Relaxed structures: Ti4RuCo4Ni

In Ti4RuCo4Ni, every Ti atom was replaced by Al, Ge, Nb or Ta. Each began in the structure of Ti4RuCo4Ni, and the atoms and the lattice relaxed within its symmetry.

Ti4RuCo4Ni (P4/mmm), unstable to distortion according to a learned potential, relaxed in PBEsol (VASP):
{"group": "P4/mmm", "cell": {"a": 2.996, "c": 13.807}, "sites": [["Co", "2g", 0, 0, 0.0893], ["Co", "2g", 0, 0, 0.2882], ["Ni", "1c", 0.5, 0.5, 0], ["Ru", "1b", 0, 0, 0.5], ["Ti", "2h", 0.5, 0.5, 0.179], ["Ti", "2h", 0.5, 0.5, 0.3887]]}
